Ba3Cr2SnO9 (P63mc)

The starting structure is that of Ba3Fe2WO9 (P63mc), with Fe replaced by Cr, and W replaced by Sn.

VASP relaxed the atoms and the lattice in PBE+U, with PBE PAW potentials (O, Cr_pv, Sn_d, Ba_sv_GW), a 520 eV cutoff, Gaussian smearing of 0.05 eV, U = 3.7 eV on Cr d and 5×5×2 k-points along the computed cell's own vectors. r2SCAN was run once at that geometry, with no U, from the same starting spins. Its potential for Cr has the 3p shell in the core. The spins are collinear and spin–orbit coupling is left out, so no moment has an orbital part. An atom's moment is the part within a sphere round it, so the atoms' moments needn't add up to the cell's. In a test, such moments on V to Ni lay typically 0.2 to 0.4 μB from measured ordered moments. In a test, a search of spin orders like the one below ended with antiparallel spins for three in four known antiferromagnets, and with parallel ones for seven in eight ferromagnets.

Computing times, on virtual CPUs of a shared Intel Xeon server
Method | k-points | Work | Runs | Total CPU time
PBE+U (VASP) | 5×5×2 | 1 cell of 30 atoms, relaxed | 9 | 12 h
r2SCAN (VASP) | 5×5×2 | 1 cell of 30 atoms, fixed geometry | 1 | 2.2 h
A total includes any relaxation, mostly from another method's geometry, and further runs for band edges, spin states, other properties or references, whose cells and meshes can differ.

The PBE+U formation energy is against the pure elements, each relaxed by the same method but with no U on Cr. It includes the fitted corrections of Wang et al. (2021) that the Materials Project uses: −0.687 eV for each O and −1.999 eV for each Cr. In a test on known compounds, such values lay typically 0.05 eV per atom from measured enthalpies, and over 0.18 in one case of ten. It doesn't show whether the crystal is stable against other compounds.

Net spin moment of the 30-atom cell: PBE+U gives 8.00 μB, r2SCAN gives 8.00 μB
Formation energy: PBE+U gives −2.550 eV/atom
Volume: PBE+U gives 13.82 Å³ per atom

In PBE+U the state given has parallel spins, and a gap at the computed k-points. Its spins started with sizes of 4 μB on Cr. The crystal was first relaxed from a start with parallel spins, and two other patterns of signs were then tried at that geometry. The first state is the one given. The nearest other had antiparallel spins that cancel, and lay 2 meV per atom of Cr above it. So small a difference leaves the true order open. The relaxation kept the symmetry of the atoms and their starting spins. Any distortions of under 0.02 Å were then averaged out.

The crystal is hexagonal (P63mc). Its 30-atom cell in POSCAR format:
Ba3Cr2SnO9
1.0
5.8033 0 0
-2.9016 5.0258 0
0 0 14.2109
O Cr Sn Ba
18 4 2 6
Direct
0.4837 0.9675 0.2416
0.0325 0.5163 0.2416
0.4837 0.5163 0.2416
0.5163 0.0325 0.7416
0.5163 0.4837 0.7416
0.9675 0.4837 0.7416
0.1615 0.3231 0.4217
0.6769 0.8385 0.4217
0.1615 0.8385 0.4217
0.8266 0.6531 0.5849
0.8266 0.1734 0.5849
0.3469 0.1734 0.5849
0.8385 0.6769 0.9217
0.3231 0.1615 0.9217
0.8385 0.1615 0.9217
0.1734 0.3469 0.0849
0.1734 0.8266 0.0849
0.6531 0.8266 0.0849
0 0 0.5012
0 0 0.0012
0.6667 0.3333 0.6503
0.3333 0.6667 0.1503
0.3333 0.6667 0.3461
0.6667 0.3333 0.8461
0 0 0.2497
0 0 0.7497
0.6667 0.3333 0.411
0.3333 0.6667 0.5969
0.3333 0.6667 0.911
0.6667 0.3333 0.0969

Spin moments in μB, in the same order of atoms:
PBE+U: −0.04 −0.04 −0.04 −0.04 −0.04 −0.04 0.00 0.00 0.00 −0.05 −0.05 −0.05 0.00 0.00 0.00 −0.05 −0.05 −0.05 2.86 2.86 1.34 1.34 −0.01 −0.01 0.00 0.00 0.00 0.00 0.00 0.00
r2SCAN: −0.03 −0.03 −0.03 −0.03 −0.03 −0.03 0.01 0.01 0.01 −0.04 −0.04 −0.04 0.01 0.01 0.01 −0.04 −0.04 −0.04 2.68 2.68 1.38 1.38 0.00 0.00 0.00 0.00 0.00 0.00 0.00 0.00